Relaxed structures from a DFT study of As on O's site in TeO2 (P41212)

They can include metastable forms and reference structures, such as a clean host or a free molecule. Learned potentials proposed many of the starting structures, and made any amorphous part.

A periodic cell (AsO31Te16, charge +2, atomic moments summing to 0.7 μB), relaxed in r2SCAN:
48
Lattice="-9.6885 0 0 0 -9.6885 0 -4.8443 -4.8443 7.7035" pbc="T T T"
Te -9.589 -9.617 0.011
O -8.251 -6.479 0.137
O -3.049 -6.004 0.38
O -3.076 -1.25 0.431
O -7.958 -1.048 0.628
O -4.017 -8.536 1.229
As -9.208 -7.332 1.37
O -8.943 -3.679 1.362
O -4.192 -3.599 1.421
Te -2.62 -7.079 1.875
Te -2.603 -2.325 1.937
Te -7.437 -2.253 2.002
Te -6.11 -7.237 2.08
O -11.054 -10.37 2.502
O -6.204 -10.373 2.594
O -7.989 -7.634 2.6
O -1.783 -5.395 2.722
O -4.123 -6.626 2.969
O -6.446 -5.522 2.973
O -3.789 -11.554 3.329
O -8.657 -11.529 3.382
Te -9.897 -9.868 3.909
Te -4.926 -9.917 3.909
Te -10.078 -4.862 3.889
Te -5.03 -4.792 4.047
O -11.469 -8.451 4.332
O -6.519 -3.529 4.411
O -6.366 -8.458 4.533
O -11.319 -3.546 4.47
O -10.338 -6.11 5.27
O -5.488 -10.929 5.399
O -10.369 -10.824 5.433
O -5.422 -5.986 5.441
Te -7.189 -12.174 5.848
Te -11.996 -7.398 5.789
Te -7.097 -7.318 5.798
Te -12.086 -12.204 5.99
O -8.448 -4.186 6.131
O -13.288 -8.97 6.24
O -8.377 -8.894 6.292
O -13.347 -4.131 6.252
O -10.886 -12.934 7.215
O -6.134 -12.84 7.24
O -10.87 -7.952 7.188
O -5.997 -7.813 7.273
Te -9.54 -9.498 7.649
Te -4.828 -9.418 7.595
Te -9.481 -4.839 7.57

A periodic cell (AsO31Te16, charge +2, atomic moments summing to 0.7 μB), relaxed in r2SCAN:
48
Lattice="-9.6885 0 0 0 -9.6885 0 -4.8443 -4.8443 7.7035" pbc="T T T"
Te -4.642 -9.51 0.031
O -3.071 -6.045 0.491
As -7.716 -9.762 0.598
O -8.03 -6.111 0.564
O -3.226 -1.291 0.667
O -9.025 -3.488 1.323
O -4.194 -8.448 1.531
O -4.168 -3.676 1.492
O -8.691 -8.887 1.796
Te -7.393 -2.373 1.928
Te -2.576 -7.091 1.985
Te -7.277 -7.002 2.03
Te -2.612 -2.417 2.041
O -10.914 -10.474 2.418
O -5.968 -10.439 2.391
O -10.943 -5.511 2.445
O -6.136 -5.37 2.361
O -3.759 -6.506 3.333
O -8.457 -11.401 3.409
O -8.515 -6.573 3.385
O -3.637 -11.462 3.497
Te -9.719 -9.778 3.662
Te -4.912 -9.751 3.768
Te -9.803 -4.987 3.841
Te -5.011 -4.899 3.821
O -6.61 -8.499 4.222
O -11.431 -8.392 4.197
O -6.674 -3.539 4.171
O -11.454 -3.684 4.341
O -5.74 -6.014 5.108
O -10.479 -10.803 5.192
O -5.591 -10.771 5.219
O -10.314 -6.038 5.304
Te -7.073 -12.043 5.571
Te -11.745 -12.122 5.712
Te -7.18 -7.492 5.717
Te -11.904 -7.444 5.729
O -13.155 -9.085 6.243
O -8.337 -9.109 6.288
O -7.979 -13.864 6.644
O -5.633 -12.79 6.619
O -10.422 -12.71 6.927
O -5.925 -7.97 7.047
O -13.78 -5.163 7.058
O -10.773 -7.977 7.151
Te -5.986 -4.779 7.543
Te -14.369 -9.524 7.628
Te -9.499 -9.595 7.695
